Relaxed structures: In2Al2AsSb3

One point defect at a time was put into In2Al2AsSb3: Al vacancy (next to 1 As and 3 Sb); Sb-on-In antisite (next to 4 Sb); As-on-Sb antisite (site 1 of 3). The perfect cell has 32 atoms. Its lattice was held, and the atoms relaxed.

A neutral Al vacancy (next to 1 As and 3 Sb) in In2Al2AsSb3 (P3m1), 32-atom cell, spin-polarized, relaxed in r2SCAN (VASP):
{"group": "P3m1", "cell": {"a": 8.821, "c": 14.52}, "sites": [["Al", "1a", 0, 0, 0.4976], ["Al", "3d", 0.0002, 0.5001, 0.4938], ["Al", "3d", 0.5005, 0.001, 0.0146], ["As", "1a", 0, 0, 0.1573], ["As", "3d", 0.002, 0.501, 0.1837], ["In", "1c", "2/3", "1/3", 0.2381], ["In", "1c", "2/3", "1/3", 0.7571], ["In", "3d", 0.1588, 0.3177, 0.2361], ["In", "3d", 0.168, 0.336, 0.7611], ["Sb", "1a", 0, 0, 0.6825], ["Sb", "1c", "2/3", "1/3", 0.435], ["Sb", "1c", "2/3", "1/3", 0.9514], ["Sb", "3d", 0.0005, 0.5003, 0.679], ["Sb", "3d", 0.1657, 0.3313, 0.4346], ["Sb", "3d", 0.1662, 0.3324, 0.9541]]}

A neutral Al vacancy (next to 1 As and 3 Sb) in In2Al2AsSb3 (P3m1), 32-atom cell, spin-polarized, relaxed in PBEsol (VASP):
{"group": "P3m1", "cell": {"a": 8.795, "c": 14.459}, "sites": [["Al", "1a", 0, 0, 0.4967], ["Al", "3d", 0.0006, 0.5003, 0.4941], ["Al", "3d", 0.0034, 0.5017, 0.0108], ["As", "1a", 0, 0, 0.1522], ["As", "3d", 0.0017, 0.5009, 0.1822], ["In", "1c", "2/3", "1/3", 0.2371], ["In", "1c", "2/3", "1/3", 0.7574], ["In", "3d", 0.1592, 0.3185, 0.2344], ["In", "3d", 0.1669, 0.3338, 0.7649], ["Sb", "1a", 0, 0, 0.6821], ["Sb", "1c", "2/3", "1/3", 0.435], ["Sb", "1c", "2/3", "1/3", 0.9517], ["Sb", "3d", 0.0027, 0.5013, 0.6806], ["Sb", "3d", 0.1553, 0.3106, 0.9587], ["Sb", "3d", 0.1657, 0.3313, 0.4335]]}

A neutral Sb-on-In antisite (next to 4 Sb) in In2Al2AsSb3 (P3m1), 32-atom cell, relaxed in r2SCAN (VASP):
{"group": "P3m1", "cell": {"a": 8.821, "c": 14.52}, "sites": [["Al", "1b", "1/3", "2/3", 0.011], ["Al", "1b", "1/3", "2/3", 0.4956], ["Al", "3d", 0.3343, 0.1671, 0.0146], ["Al", "3d", 0.3348, 0.1674, 0.4909], ["As", "1b", "1/3", "2/3", 0.1806], ["As", "3d", 0.3355, 0.1677, 0.184], ["In", "1a", 0, 0, 0.2373], ["In", "3d", 0.0015, 0.5007, 0.2397], ["In", "3d", 0.0029, 0.5015, 0.7581], ["Sb", "1a", 0, 0, 0.4345], ["Sb", "1a", 0, 0, 0.753], ["Sb", "1a", 0, 0, 0.9635], ["Sb", "1b", "1/3", "2/3", 0.6799], ["Sb", "3d", 0.0023, 0.5011, 0.4349], ["Sb", "3d", 0.346, 0.173, 0.6745], ["Sb", "3d", 0.5005, 0.001, 0.9519]]}

A neutral Sb-on-In antisite (next to 4 Sb) in In2Al2AsSb3 (P3m1), 32-atom cell, relaxed in PBEsol (VASP):
{"group": "P3m1", "cell": {"a": 8.795, "c": 14.459}, "sites": [["Al", "1b", "1/3", "2/3", 0.0112], ["Al", "1b", "1/3", "2/3", 0.495], ["Al", "3d", 0.3343, 0.1671, 0.0139], ["Al", "3d", 0.3349, 0.1674, 0.4911], ["As", "1b", "1/3", "2/3", 0.1816], ["As", "3d", 0.335, 0.1675, 0.1843], ["In", "1a", 0, 0, 0.2376], ["In", "3d", 0.0014, 0.5007, 0.2396], ["In", "3d", 0.0039, 0.5019, 0.7585], ["Sb", "1a", 0, 0, 0.4347], ["Sb", "1a", 0, 0, 0.7523], ["Sb", "1a", 0, 0, 0.9611], ["Sb", "1b", "1/3", "2/3", 0.6797], ["Sb", "3d", 0.002, 0.501, 0.4347], ["Sb", "3d", 0.3479, 0.1739, 0.6751], ["Sb", "3d", 0.5004, 0.0008, 0.952]]}

A neutral As-on-Sb antisite (site 1 of 3) in In2Al2AsSb3 (P3m1), 32-atom cell, relaxed in r2SCAN (VASP):
{"group": "P3m1", "cell": {"a": 8.821, "c": 14.52}, "sites": [["Al", "1b", "1/3", "2/3", 0.009], ["Al", "1b", "1/3", "2/3", 0.4958], ["Al", "3d", 0.3178, 0.1589, 0.4926], ["Al", "3d", 0.3328, 0.1664, 0.0125], ["As", "1a", 0, 0, 0.4367], ["As", "1b", "1/3", "2/3", 0.1794], ["As", "3d", 0.3316, 0.1658, 0.1835], ["In", "1a", 0, 0, 0.2484], ["In", "1a", 0, 0, 0.7574], ["In", "3d", 0.0013, 0.5007, 0.241], ["In", "3d", 0.5009, 0.0019, 0.7536], ["Sb", "1a", 0, 0, 0.9518], ["Sb", "1b", "1/3", "2/3", 0.6804], ["Sb", "3d", 0.33, 0.165, 0.6777], ["Sb", "3d", 0.5001, 0.0002, 0.4367], ["Sb", "3d", 0.5007, 0.0015, 0.9497]]}

A neutral As-on-Sb antisite (site 1 of 3) in In2Al2AsSb3 (P3m1), 32-atom cell, relaxed in PBEsol (VASP):
{"group": "P3m1", "cell": {"a": 8.795, "c": 14.459}, "sites": [["Al", "1b", "1/3", "2/3", 0.0088], ["Al", "1b", "1/3", "2/3", 0.4954], ["Al", "3d", 0.3178, 0.1589, 0.4921], ["Al", "3d", 0.3329, 0.1665, 0.0126], ["As", "1a", 0, 0, 0.4361], ["As", "1b", "1/3", "2/3", 0.1801], ["As", "3d", 0.3316, 0.1658, 0.1844], ["In", "1a", 0, 0, 0.2481], ["In", "1a", 0, 0, 0.758], ["In", "3d", 0.0013, 0.5006, 0.2406], ["In", "3d", 0.501, 0.0021, 0.7539], ["Sb", "1a", 0, 0, 0.9519], ["Sb", "1b", "1/3", "2/3", 0.6805], ["Sb", "3d", 0.3298, 0.1649, 0.6777], ["Sb", "3d", 0.5002, 0.0005, 0.4365], ["Sb", "3d", 0.5008, 0.0016, 0.9495]]}
